Computed properties of MgYAlSi2 (P3m1)

MgYAlSi2 was modelled from MgYAlGe2 (P3m1) by replacing Ge by Si.

Structure relaxed by r2SCAN in a DFT program. Relaxed separately: the hybrid HSE06, PBEsol and the machine-learned potential PET-OMat-S.

Computing times, on virtual CPUs of a shared AMD EPYC server
Method | k-points | One run
r2SCAN | 10×10×5 | 26 s on 1 CPU
PBEsol | 10×10×5 | 19 s on 1 CPU
r2SCAN+SOC | 10×10×5 | 48 s on 1 CPU
HSE06 | 8×8×4 | 50 s on 2 CPUs
HSE03 | 8×8×4 | 42 s on 2 CPUs
PET-OMat-S | n/a | under 1 s on 1 CPU
One run is the wall time to compute the 5-atom cell from scratch, at fixed geometry with those k-points, plus any analysis of its bands, orbitals and charges, which differs between methods.

HSE06 tends to make a metal's bands too wide and its moments too large, so a GGA is often nearer to measurement. The density of states is a broadened average over interpolated bands, and can be 20% or more from the value at the Fermi level itself.

The crystal is trigonal (P3m1). Its primitive cell in extended XYZ format, in Å:
5
Lattice="4.2355 0 0 -2.1178 3.6681 0 0 0 6.8524" pbc="T T T"
Mg 0 2.445 2.448
Al 2.118 1.223 4.268
Si 0 2.445 5.129
Si 2.118 1.223 1.66
Y 0 0 6.852

At 0 K, r2SCAN finds no imaginary vibration at the zone centre.

Formation energy (eV/atom): r2SCAN gives −0.440, HSE06 gives −0.436, PBEsol gives −0.392, PET-OMat-S gives −0.366
Volume per atom (Å³): r2SCAN gives 21.29, HSE06 gives 21.19, PBEsol gives 20.75, PET-OMat-S gives 21.39
Bulk modulus (GPa): HSE06 gives 74, PBEsol gives 74, PET-OMat-S gives 64
Density of states at E_F (states/eV per atom): r2SCAN gives 0.15, HSE06 gives 0.12, PBEsol gives 0.19
Shear modulus (GPa): HSE06 gives 53, PBEsol gives 49, PET-OMat-S gives 43
Debye temperature from elasticity (K): HSE06 gives 491, PBEsol gives 472, PET-OMat-S gives 447
Highest phonon at Γ (cm⁻¹): r2SCAN gives 367, HSE06 gives 370, PBEsol gives 366, PET-OMat-S gives 351

It has no band gap in r2SCAN, and the states at the Fermi level are mainly Y d and Si p. It has none in HSE06 or HSE03 either.